Crystal record: Sr2Ag2CTe (P-6m2)

Sr2Ag2CTe was modelled from Ba2Ag2CTe (P-6m2; itself made from BaAgSb by substitution) by replacing Ba by Sr.

The geometry is from PBEsol (VASP, 520 eV cutoff) under symmetry constraints. Values from the machine-learned potential PET-OMat-S follow a separate relaxation.

Computing times, on virtual CPUs of a shared server
Method | k-points | One run
PBEsol (VASP) | 10×10×4 | 2.2 min on 1 CPU
PET-OMat-S | n/a | under 1 s on 1 CPU
One run is the wall time to compute the 6-atom cell from scratch, at fixed geometry with those k-points, plus any analysis of its bands, orbitals and charges, which differs between methods.

A machine-learned potential finds that this structure, once disturbed, distorts and gains at least 157 meV per atom. The density of states is a broadened average over interpolated bands, and can be 20% or more from the value at the Fermi level itself. The orbitals' densities at the program's own Fermi level add up to more than the PBEsol density of states. Two such values in three are over 10% too low, and some by half. The formation energy's elemental references include diamond-cubic C.

Formation energy (eV/atom): PBEsol gives 0.031, PET-OMat-S gives 0.031
Volume per atom (Å³): PBEsol gives 23.91, PET-OMat-S gives 25.51
Density of states at E_F (states/eV per atom): PBEsol gives 0.06

It has no band gap in PBEsol.

At 0 K, PET-OMat-S finds it unstable, with imaginary vibration at the zone centre (down to 65i cm⁻¹). In PBEsol it is unstable against its elements.

Hexagonal, P-6m2 (No. 187), with a = 4.422 Å, c = 8.471 Å
C 1d (1/3, 2/3, 1/2)
Ag 1f (2/3, 1/3, 1/2), 1c (1/3, 2/3, 0)
Te 1e (2/3, 1/3, 0)
Sr 2g (0, 0, 0.299)